Relaxed structures: RhAsTe

Films of RhAsTe with (001) faces were cut to different thicknesses. Each has the bulk's composition, and bare surfaces. The in-plane lattice was held at the bulk's, and all atoms relaxed.

RhAsTe (P213), relaxed in PBEsol (our DFT code):
{"group": "P2_13", "cell": {"a": 6.15}, "sites": [["As", "4a", 0.1268, 0.3732, 0.6268], ["Rh", "4a", 0.2388, 0.7388, 0.7612], ["Te", "4a", 0.1266, 0.8734, 0.3734]]}

The (001) surface of RhAsTe (P213), 6.2 Å film, relaxed in PBEsol (our DFT code):
12
Lattice="6.1501 0 0 0 6.1501 0 0 0 17.5933" pbc="T T F"
Te 2.339 2.364 6.507
As 5.492 3.768 6.686
Rh 1.419 4.645 7.415
Rh 4.639 1.686 7.49
As 0.73 0.785 7.919
Te 3.83 5.412 7.866
As 3.805 2.29 9.675
Te 0.755 3.813 9.728
Rh 1.564 1.389 10.103
Rh 4.494 4.58 10.179
As 2.417 5.457 10.907
Te 5.414 0.711 11.086

The (001) surface of RhAsTe (P213), 6.2 Å film, relaxed in r2SCAN (VASP):
12
Lattice="6.2025 0 0 0 6.2025 0 0 0 17.5933" pbc="T T F"
Te 2.35 2.354 6.485
As 5.529 3.801 6.657
Rh 1.424 4.668 7.404
Rh 4.681 1.69 7.478
As 0.751 0.789 7.925
Te 3.872 5.433 7.854
As 3.852 2.312 9.668
Te 0.771 3.871 9.739
Rh 1.58 1.411 10.116
Rh 4.525 4.636 10.189
As 2.428 5.502 10.936
Te 5.452 0.748 11.108

The (001) surface of RhAsTe (P213), 9.2 Å film, relaxed in PBEsol (our DFT code):
18
Lattice="6.1501 0 0 0 6.1501 0 0 0 20.6685" pbc="T T F"
Te 2.481 2.36 6.482
As 5.623 3.723 6.68
Rh 1.548 4.66 7.365
Rh 4.766 1.652 7.517
Te 3.956 5.369 7.912
As 0.89 0.805 7.983
As 3.826 2.316 9.604
Te 0.762 3.848 9.599
Rh 1.622 1.476 10.274
Rh 4.528 4.551 10.395
Te 5.388 0.773 11.07
As 2.324 5.391 11.064
As 5.261 3.88 12.685
Te 2.194 2.294 12.757
Rh 1.384 4.727 13.151
Rh 4.602 1.584 13.304
As 0.527 0.648 13.988
Te 3.669 5.436 14.187

The (001) surface of RhAsTe (P213), 9.2 Å film, relaxed in r2SCAN (VASP):
18
Lattice="6.2025 0 0 0 6.2025 0 0 0 20.6685" pbc="T T F"
Te 2.439 2.352 6.447
As 5.614 3.775 6.639
Rh 1.508 4.685 7.35
Rh 4.763 1.673 7.476
Te 3.953 5.411 7.882
As 0.862 0.817 7.971
As 3.87 2.33 9.596
Te 0.776 3.894 9.605
Rh 1.632 1.494 10.273
Rh 4.57 4.596 10.396
Te 5.426 0.793 11.063
As 2.332 5.432 11.073
As 5.341 3.918 12.697
Te 2.25 2.309 12.787
Rh 1.44 4.775 13.193
Rh 4.695 1.584 13.319
As 0.588 0.674 14.03
Te 3.763 5.453 14.221

The (001) surface of RhAsTe (P213), 12.3 Å film, relaxed in PBEsol (our DFT code):
24
Lattice="6.1501 0 0 0 6.1501 0 0 0 23.7437" pbc="T T F"
Te 2.396 2.338 6.474
As 5.537 3.74 6.655
Rh 1.471 4.653 7.35
Rh 4.691 1.645 7.478
Te 3.885 5.364 7.935
As 0.809 0.797 7.983
As 3.783 2.297 9.581
Te 0.716 3.847 9.592
Rh 1.563 1.46 10.264
Rh 4.489 4.551 10.397
Te 5.318 0.779 11.083
As 2.244 5.366 11.088
Te 2.243 2.296 12.66
As 5.319 3.859 12.656
Rh 1.414 4.674 13.347
Rh 4.638 1.615 13.48
As 0.707 0.778 14.163
Te 3.791 5.378 14.152
As 3.884 2.278 15.76
Te 0.81 3.862 15.808
Rh 1.616 1.43 16.266
Rh 4.546 4.572 16.394
As 2.462 5.486 17.089
Te 5.471 0.737 17.269

The (001) surface of RhAsTe (P213), 12.3 Å film, relaxed in r2SCAN (VASP):
24
Lattice="6.2025 0 0 0 6.2025 0 0 0 23.7437" pbc="T T F"
Te 2.389 2.324 6.425
As 5.561 3.78 6.604
Rh 1.462 4.672 7.322
Rh 4.716 1.658 7.435
Te 3.912 5.395 7.887
As 0.812 0.8 7.953
As 3.841 2.305 9.564
Te 0.745 3.888 9.584
Rh 1.589 1.472 10.249
Rh 4.545 4.591 10.378
Te 5.371 0.791 11.068
As 2.273 5.405 11.073
Te 2.269 2.31 12.676
As 5.374 3.899 12.671
Rh 1.444 4.713 13.365
Rh 4.69 1.629 13.495
As 0.74 0.796 14.18
Te 3.847 5.416 14.16
As 3.913 2.301 15.791
Te 0.811 3.908 15.857
Rh 1.615 1.443 16.309
Rh 4.563 4.632 16.422
As 2.459 5.524 17.14
Te 5.49 0.777 17.319

The (001) surface of RhAsTe (P213), 15.4 Å film, relaxed in PBEsol (our DFT code):
30
Lattice="6.1501 0 0 0 6.1501 0 0 0 26.819" pbc="T T F"
Te 2.458 2.341 6.477
As 5.602 3.738 6.654
Rh 1.532 4.656 7.353
Rh 4.752 1.648 7.482
Te 3.946 5.368 7.93
As 0.871 0.797 7.986
As 3.843 2.301 9.583
Te 0.773 3.851 9.593
Rh 1.621 1.466 10.264
Rh 4.548 4.557 10.39
Te 5.378 0.78 11.094
As 2.307 5.378 11.084
As 5.367 3.865 12.648
Te 2.296 2.3 12.658
Rh 1.469 4.688 13.336
Rh 4.681 1.613 13.483
As 0.783 0.79 14.171
Te 3.854 5.375 14.16
As 3.843 2.303 15.735
Te 0.772 3.855 15.725
Rh 1.602 1.482 16.429
Rh 4.529 4.541 16.555
Te 5.377 0.776 17.226
As 2.307 5.376 17.236
As 5.279 3.873 18.833
Te 2.204 2.293 18.889
Rh 1.398 4.723 19.337
Rh 4.618 1.581 19.466
As 0.548 0.663 20.165
Te 3.693 5.416 20.342

The (001) surface of RhAsTe (P213), 15.4 Å film, relaxed in r2SCAN (VASP):
30
Lattice="6.2025 0 0 0 6.2025 0 0 0 26.819" pbc="T T F"
Te 2.435 2.333 6.419
As 5.608 3.784 6.594
Rh 1.506 4.68 7.316
Rh 4.761 1.666 7.431
As 0.856 0.806 7.945
Te 3.957 5.405 7.873
As 3.884 2.314 9.555
Te 0.786 3.897 9.574
Rh 1.63 1.482 10.237
Rh 4.587 4.601 10.362
Te 5.413 0.797 11.064
As 2.319 5.421 11.058
As 5.406 3.908 12.65
Te 2.307 2.315 12.661
Rh 1.484 4.729 13.34
Rh 4.718 1.628 13.479
As 0.796 0.807 14.169
Te 3.896 5.416 14.158
As 3.884 2.32 15.761
Te 0.789 3.898 15.755
Rh 1.615 1.499 16.457
Rh 4.572 4.584 16.582
Te 5.417 0.796 17.245
As 2.318 5.415 17.264
Te 2.246 2.304 18.946
As 5.346 3.907 18.874
Rh 1.441 4.768 19.388
Rh 4.696 1.579 19.503
As 0.594 0.682 20.225
Te 3.768 5.435 20.4
